Relaxed structures: Y3Cu2Pd2Ga4

Biaxial strain was applied to Y3Cu2Pd2Ga4 in the (001) plane. Positive strain is tensile. Indices refer to the conventional cell of the ordered crystal (Cm). The atoms and the rest of the lattice relaxed, so that the only stress is the imposed one.

Y3Cu2Pd2Ga4 (Cm), +1.5% biaxial strain in the (001) plane, relaxed in r2SCAN (VASP):
{"group": "Cm", "cell": {"a": 15.773, "b": 4.209, "c": 6.794, "beta": 114.66}, "sites": [["Cu", "2a", 0.002, 0.5, 0.6908], ["Cu", "2a", 0.2149, 0, 0.2182], ["Ga", "2a", 0.1675, 0.5, 0.9771], ["Ga", "2a", 0.1697, 0.5, 0.3593], ["Ga", "2a", 0.3276, 0, 0.0279], ["Ga", "2a", 0.3342, 0, 0.6369], ["Pd", "2a", 0.2858, 0.5, 0.7845], ["Pd", "2a", 0.4995, 0, 0.3052], ["Y", "2a", 0.0001, 0, 0.0008], ["Y", "2a", 0.1293, 0, 0.6283], ["Y", "2a", 0.3695, 0.5, 0.371]]}

Y3Cu2Pd2Ga4 (Cm), +1.5% biaxial strain in the (001) plane, relaxed in PBEsol (GPAW):
{"group": "Cm", "cell": {"a": 15.649, "b": 4.164, "c": 6.781, "beta": 114.79}, "sites": [["Cu", "2a", 0.0015, 0.5, 0.6905], ["Cu", "2a", 0.2152, 0, 0.2176], ["Ga", "2a", 0.1684, 0.5, 0.9762], ["Ga", "2a", 0.1714, 0.5, 0.3647], ["Ga", "2a", 0.3274, 0, 0.0286], ["Ga", "2a", 0.3319, 0, 0.6309], ["Pd", "2a", 0, 0.5, 0.3062], ["Pd", "2a", 0.2856, 0.5, 0.7846], ["Y", "2a", 0, 0, 0.0019], ["Y", "2a", 0.127, 0, 0.6272], ["Y", "2a", 0.3715, 0.5, 0.3716]]}

Y3Cu2Pd2Ga4 (Cm), +3% biaxial strain in the (001) plane, relaxed in r2SCAN (VASP):
{"group": "Cm", "cell": {"a": 15.675, "b": 4.271, "c": 6.731, "beta": 112.99}, "sites": [["Cu", "2a", 0.0035, 0.5, 0.6927], ["Cu", "2a", 0.2137, 0, 0.2189], ["Ga", "2a", 0.1672, 0.5, 0.9768], ["Ga", "2a", 0.1681, 0.5, 0.3598], ["Ga", "2a", 0.3284, 0, 0.0262], ["Ga", "2a", 0.3359, 0, 0.6382], ["Pd", "2a", 0.2864, 0.5, 0.7825], ["Pd", "2a", 0.4978, 0, 0.3043], ["Y", "2a", 0.1314, 0, 0.6311], ["Y", "2a", 0.368, 0.5, 0.3676], ["Y", "2a", 0.4996, 0.5, 0.0019]]}

Y3Cu2Pd2Ga4 (Cm), +3% biaxial strain in the (001) plane, relaxed in PBEsol (GPAW):
{"group": "Cm", "cell": {"a": 15.545, "b": 4.226, "c": 6.713, "beta": 113.07}, "sites": [["Cu", "2a", 0.0026, 0.5, 0.6924], ["Cu", "2a", 0.214, 0, 0.2183], ["Ga", "2a", 0.168, 0.5, 0.9769], ["Ga", "2a", 0.1706, 0.5, 0.3671], ["Ga", "2a", 0.3283, 0, 0.0262], ["Ga", "2a", 0.3328, 0, 0.63], ["Pd", "2a", 0.2863, 0.5, 0.7828], ["Pd", "2a", 0.4987, 0, 0.305], ["Y", "2a", 0.1287, 0, 0.6311], ["Y", "2a", 0.3702, 0.5, 0.3671], ["Y", "2a", 0.4997, 0.5, 0.003]]}

Y3Cu2Pd2Ga4 (Cm), +4.5% biaxial strain in the (001) plane, relaxed in r2SCAN (VASP):
{"group": "Cm", "cell": {"a": 15.551, "b": 4.334, "c": 6.685, "beta": 111.26}, "sites": [["Cu", "2a", 0.0063, 0.5, 0.6952], ["Cu", "2a", 0.2122, 0, 0.2212], ["Ga", "2a", 0.1652, 0.5, 0.3576], ["Ga", "2a", 0.1673, 0.5, 0.9758], ["Ga", "2a", 0.3281, 0, 0.0249], ["Ga", "2a", 0.3394, 0, 0.6421], ["Pd", "2a", 0.2875, 0.5, 0.7798], ["Pd", "2a", 0.4946, 0, 0.3027], ["Y", "2a", 0.1341, 0, 0.6322], ["Y", "2a", 0.3662, 0.5, 0.3654], ["Y", "2a", 0.4991, 0.5, 0.0028]]}

Y3Cu2Pd2Ga4 (Cm), +4.5% biaxial strain in the (001) plane, relaxed in PBEsol (GPAW):
{"group": "Cm", "cell": {"a": 15.429, "b": 4.287, "c": 6.656, "beta": 111.32}, "sites": [["Cu", "2a", 0.0043, 0.5, 0.6946], ["Cu", "2a", 0.2129, 0, 0.22], ["Ga", "2a", 0.1678, 0.5, 0.9774], ["Ga", "2a", 0.169, 0.5, 0.3684], ["Ga", "2a", 0.329, 0, 0.0241], ["Ga", "2a", 0.3344, 0, 0.6297], ["Pd", "2a", 0.2872, 0.5, 0.7805], ["Pd", "2a", 0.4966, 0, 0.3038], ["Y", "2a", 0.1307, 0, 0.6344], ["Y", "2a", 0.3687, 0.5, 0.3633], ["Y", "2a", 0.4994, 0.5, 0.0038]]}

Y3Cu2Pd2Ga4 (Cm), +4.5% biaxial strain in the (001) plane, other dimensions held, relaxed in r2SCAN (VASP):
{"group": "Cm", "cell": {"a": 16.13, "b": 4.334, "c": 6.935, "beta": 114.1}, "sites": [["Cu", "2a", 0.0031, 0.5, 0.6904], ["Cu", "2a", 0.2142, 0, 0.2178], ["Ga", "2a", 0.166, 0.5, 0.3521], ["Ga", "2a", 0.1674, 0.5, 0.974], ["Ga", "2a", 0.329, 0, 0.0285], ["Ga", "2a", 0.3372, 0, 0.6451], ["Pd", "2a", 0.2862, 0.5, 0.7834], ["Pd", "2a", 0.4982, 0, 0.3057], ["Y", "2a", 0.1325, 0, 0.6277], ["Y", "2a", 0.3669, 0.5, 0.3705], ["Y", "2a", 0.4991, 0.5, 0.0049]]}

Y3Cu2Pd2Ga4 (Cm), +4.5% biaxial strain in the (001) plane, other dimensions held, relaxed in PBEsol (GPAW):
{"group": "Cm", "cell": {"a": 16.004, "b": 4.287, "c": 6.922, "beta": 114.23}, "sites": [["Cu", "2a", 0.0021, 0.5, 0.6897], ["Cu", "2a", 0.2153, 0, 0.2179], ["Ga", "2a", 0.1687, 0.5, 0.9754], ["Ga", "2a", 0.1693, 0.5, 0.362], ["Ga", "2a", 0.329, 0, 0.0273], ["Ga", "2a", 0.3329, 0, 0.6341], ["Pd", "2a", 0.2854, 0.5, 0.7829], ["Pd", "2a", 0.4993, 0, 0.3068], ["Y", "2a", 0.1291, 0, 0.6285], ["Y", "2a", 0.3697, 0.5, 0.3697], ["Y", "2a", 0.4991, 0.5, 0.0057]]}
